Relaxed structures: Cs2NaCeCl6

In Cs2NaCeCl6, one Cs atom in 8 was replaced by Rb, Ba or Ra. All runs used one cell of 40 atoms, in which the atoms and the lattice relaxed.

Cs2NaCeCl6 (Fm-3m), spin-polarized, relaxed in PBEsol:
{"group": "Fm-3m", "cell": {"a": 10.859}, "sites": [["Ce", "4b", 0, 0, 0.5], ["Cl", "24e", 0, 0, 0.2505], ["Cs", "8c", 0.25, 0.25, 0.25], ["Na", "4a", 0, 0, 0]]}

Cs2NaCeCl6 (Fm-3m), spin-polarized, relaxed in r2SCAN:
{"group": "Fm-3m", "cell": {"a": 10.951}, "sites": [["Ce", "4b", 0, 0, 0.5], ["Cl", "24e", 0, 0, 0.2498], ["Cs", "8c", 0.25, 0.25, 0.25], ["Na", "4a", 0, 0, 0]]}

Rb substituting for Cs in Cs2NaCeCl6 (Fm-3m), 1 in 8, spin-polarized, relaxed in PBEsol:
{"group": "P-43m", "cell": {"a": 10.85}, "sites": [["Ce", "4e", 0.2504, 0.2504, 0.2504], ["Cl", "12i", 0.0005, 0.2502, 0.2502], ["Cl", "12i", 0.2513, 0.2513, 0.5], ["Cs", "1a", 0, 0, 0], ["Cs", "3c", 0, 0.5, 0.5], ["Cs", "3d", 0, 0, 0.5], ["Na", "4e", 0.25, 0.25, 0.75], ["Rb", "1b", 0.5, 0.5, 0.5]]}

Rb substituting for Cs in Cs2NaCeCl6 (Fm-3m), 1 in 8, spin-polarized, relaxed in r2SCAN:
{"group": "P-43m", "cell": {"a": 10.943}, "sites": [["Ce", "4e", 0.2506, 0.2506, 0.2506], ["Cl", "12i", 0, 0.2504, 0.7496], ["Cl", "12i", 0.2515, 0.2515, 0.5006], ["Cs", "1a", 0, 0, 0], ["Cs", "3c", 0, 0.5, 0.5], ["Cs", "3d", 0, 0, 0.5], ["Na", "4e", 0.2499, 0.2499, 0.7501], ["Rb", "1b", 0.5, 0.5, 0.5]]}

Ba substituting for Cs in Cs2NaCeCl6 (Fm-3m), 1 in 8, spin-polarized, relaxed in PBEsol:
{"group": "P-43m", "cell": {"a": 10.842}, "sites": [["Ba", "1b", 0.5, 0.5, 0.5], ["Ce", "4e", 0.2514, 0.2514, 0.2514], ["Cl", "12i", 0.0011, 0.2548, 0.7452], ["Cl", "12i", 0.2675, 0.2675, 0.5029], ["Cs", "1a", 0, 0, 0], ["Cs", "3c", 0, 0.5, 0.5], ["Cs", "3d", 0, 0, 0.5], ["Na", "4e", 0.2498, 0.2498, 0.7501]]}

Ba substituting for Cs in Cs2NaCeCl6 (Fm-3m), 1 in 8, spin-polarized, relaxed in r2SCAN:
{"group": "P-43m", "cell": {"a": 10.95}, "sites": [["Ba", "1b", 0.5, 0.5, 0.5], ["Ce", "4e", 0.251, 0.251, 0.251], ["Cl", "12i", 0.0022, 0.2544, 0.7456], ["Cl", "12i", 0.2661, 0.2661, 0.5031], ["Cs", "1a", 0, 0, 0], ["Cs", "3c", 0, 0.5, 0.5], ["Cs", "3d", 0, 0, 0.5], ["Na", "4e", 0.25, 0.25, 0.75]]}
